Crystal record: Ni4SnSi3 (R3)

Ni4SnSi3 was built from Ni4GeSi3 (R3; itself made from NiSi by substitution) by replacing Ge by Sn.

We optimised the atoms and lattice with plane-wave PBE in our DFT code, keeping the symmetry. For comparison we relaxed it with the machine-learned potential MACE-MPA-0, r2SCAN (our DFT code) and RPBE (VASP).

Computing times, on virtual CPUs of a shared Intel Xeon (Granite Rapids) server
Method | k-points | One run
PBE (our DFT code) | 8×8×8 | 3.7 min on 1 CPU
RPBE (VASP) | 8×8×8 | not given
r2SCAN (our DFT code) | 8×8×8 | 3.7 min on 2 CPUs
MACE-MPA-0 | n/a | 1 s on 1 CPU
One run is the wall time to compute the 8-atom cell from scratch, at fixed geometry with those k-points, plus any analysis of its bands, orbitals and charges, which differs between methods.

A machine-learned potential finds that this structure, once disturbed, distorts and gains at least 41 meV per atom. The density of states is a broadened average over interpolated bands, and can be 20% or more from the value at the Fermi level itself. The properties listed below are for a state with no moment on Ni.

The crystal is trigonal (R3). Its primitive cell in POSCAR format:
Ni4SnSi3
1.0
0 3.7807 2.7946
-3.2742 -1.8903 2.7946
3.2742 -1.8903 2.7946
Si Ni Sn
3 4 1
Direct
0.6479 0.1694 0.3398
0.1694 0.3398 0.6479
0.3398 0.6479 0.1694
0.3642 0.8539 0.6096
0.8539 0.6096 0.3642
0.6096 0.3642 0.8539
0.1626 0.1626 0.1626
0.8527 0.8527 0.8527

At 0 K, MACE-MPA-0 finds a vibration that is very soft or unstable.

Method | Formation energy (eV/atom) | Volume per atom (Å³) | Bulk modulus (GPa) | Density of states at E_F (states/eV per atom)
PBE | −0.232 | 12.97 | n/a | 0.45
MACE-MPA-0 | −0.273 | 12.64 | 139 | n/a
r2SCAN | −0.180 | 12.51 | n/a | 0.38
RPBE | −0.212 | 13.25 | n/a | 0.46

It has no band gap in PBE. The tight-binding model GFN1-xTB has no result, as it relaxes the crystal to another structure.